Sn2TiS4Te2 (C2/m)

Sn2TiS4Te2 was modelled from Sn2PtS4Se2 (C2/m; itself made from SnS2 by substitution) by replacing Pt by Ti, then replacing Se by Te.

Method
Structure relaxed by r2SCAN+D3(BJ) in our DFT code. Relaxed separately: rVV10 (our DFT code).

Computing times, on virtual CPUs of a shared AMD EPYC server
Method | k-points | One run
r2SCAN+D3(BJ) (our DFT code) | 9×9×4 | 2.3 min on 1 CPU
rVV10 (our DFT code) | 9×9×4 | 78 s on 1 CPU
rMS-RPBEl (VASP) | 9×9×4 | not given
HSE06+D3(BJ) (VASP) | 5×5×2 | not given
One run is the wall time to compute the 9-atom cell from scratch, at fixed geometry with those k-points, plus any analysis of its bands, orbitals and charges, which differs between methods.

The formation energy's elemental references include the S8 molecule. The density of states is a broadened average over interpolated bands, and can be 20% or more from the value at the Fermi level itself.

Structure
{"space_group": "C2/m (No. 12)", "abc_angstrom": [14.822, 3.646, 9.081], "angles": [90, 108.1, 90], "sites": [["S", "4i", 0.3037, 0, 0.3781], ["S", "4i", 0.0456, 0, 0.2835], ["Te", "4i", 0.3595, 0, 0.0034], ["Sn", "4i", 0.3253, 0, 0.6708], ["Ti", "2a", 0, 0, 0]]}

Properties
Formation energy (eV/atom): r2SCAN+D3(BJ) gives −0.652, rVV10 gives −0.540
Volume per atom (Å³): r2SCAN+D3(BJ) gives 25.91, rVV10 gives 26.53
Bulk modulus (GPa): r2SCAN+D3(BJ) gives 26, rVV10 gives 29
Density of states within 0.4 eV of E_F (states/eV per atom): r2SCAN+D3(BJ) gives 0.19, rVV10 gives 0.31
Shear modulus (GPa): r2SCAN+D3(BJ) gives 17, rVV10 gives 16

It has no band gap in r2SCAN+D3(BJ).

Stability
At 0 K, rVV10 finds a vibration that is very soft or unstable.